InAlTeO2 (Cm)

InAlTeO2 was modelled from InAlS3 (Cmc21) by replacing 33.3% of the S by Te in an ordered pattern, then replacing S by O.

Structure relaxed by rVV10 in a DFT program.

Computing times, on virtual CPUs of a shared AMD EPYC server
Method | k-points | One run
rVV10 | 9×6×9 | 2.7 min on 1 CPU
HSE06+D3(BJ) | 9×6×9 | 2.4 min on 12 CPUs
HSE12s | 9×6×9 | 3 min on 12 CPUs
One run is the wall time to compute the 10-atom cell from scratch, at fixed geometry with those k-points, plus any analysis of its bands, orbitals and charges, which differs between methods.

An atom moved by 0.9 Å as the cell relaxed, so its bonds may not be those that it was built with. The cell's proportions changed by 49% as it relaxed. The density of states is a broadened average over interpolated bands, and can be 20% or more from the value at the Fermi level itself. The geometry comes from the rVV10 functional, which tends to make lattice constants too large, by up to about 3%.

The crystal is monoclinic, Cm (No. 8), with a = 17.248 Å, b = 3.611 Å, c = 6.734 Å, β = 111.7°. Its sites are Al 2a (0.4546, 0, 0.336), 2a (0.6182, 0, 0.227); Te 2a (0.0287, 0, 0.949), 2a (0.2973, 0, 0.859); O 2a (0.9517, 0, 0.278), 2a (0.7216, 0, 0.286), 2a (0.3961, 0, 0.504), 2a (0.5771, 0, 0.444); In 2a (0.1218, 0, 0.675), 2a (0.8328, 0, 0.540).

Property | rVV10
Formation energy (eV/atom) | −1.501
Volume per atom (Å³) | 19.49
Density of states at E_F (states/eV per atom) | 0.12

It has no band gap in rVV10, and the states at the Fermi level are mainly Te p and In s. It has none in HSE06+D3(BJ) or HSE12s either. r2SCAN+D3(BJ) in a DFT program has no result, as it relaxes the crystal to another structure.